Crystal record: GaInY2As4 (P4/mmm)

This crystal was modelled from ScInAl2N4 (P4/mmm; itself made from ScN by substitution) by replacing N by As, then replacing Sc by Ga, then replacing Al by Y.

The geometry is from r2SCAN (VASP, 520 eV cutoff) under symmetry constraints. Single-point runs followed with LDA (GPAW). Values from PBEsol (Quantum ESPRESSO) and the machine-learned potential PET-OMAD-S follow a separate relaxation.

Computing times, on virtual CPUs of a shared server
Method | k-points | One run
r2SCAN (VASP) | 9×9×3 | not given
r2SCAN (GPAW) | 9×9×3 | 74 s on 8 CPUs
PBEsol (Quantum ESPRESSO) | 9×9×3 | not given
LDA (GPAW) | 9×9×3 | 1.7 min on 2 CPUs
LAK (VASP) | 9×9×3 | not given
PET-OMAD-S | n/a | under 1 s on 1 CPU
One run is the wall time to compute the 8-atom cell from scratch, at fixed geometry with those k-points, plus any analysis of its bands, orbitals and charges, which differs between methods.

A machine-learned potential finds that this structure, once disturbed, distorts and gains at least 31 meV per atom. The density of states is a broadened average over interpolated bands, and can be 20% or more from the value at the Fermi level itself.

The crystal is tetragonal (P4/mmm). Its primitive cell in POSCAR format:
GaInY2As4
1.0
4.0313 0 0
0 4.0313 0
0 0 11.6229
As Y Ga In
4 2 1 1
Direct
0 0 0.2549
0.5 0.5 0.5
0 0 0.7451
0.5 0.5 0
0.5 0.5 0.2516
0.5 0.5 0.7484
0 0 0.5
0 0 0

Formation energy (eV/atom): r2SCAN gives −0.832, PBEsol gives −0.680, PET-OMAD-S gives −0.693
Volume per atom (Å³): r2SCAN gives 23.61, PBEsol gives 22.97, PET-OMAD-S gives 23.00
Density of states at E_F (states/eV per atom): r2SCAN gives 0.39, PBEsol gives 0.44, LDA gives 0.46

It has no band gap in r2SCAN, and the states at the Fermi level are mainly As p.

At 0 K, PET-OMAD-S finds a vibration that is very soft or unstable.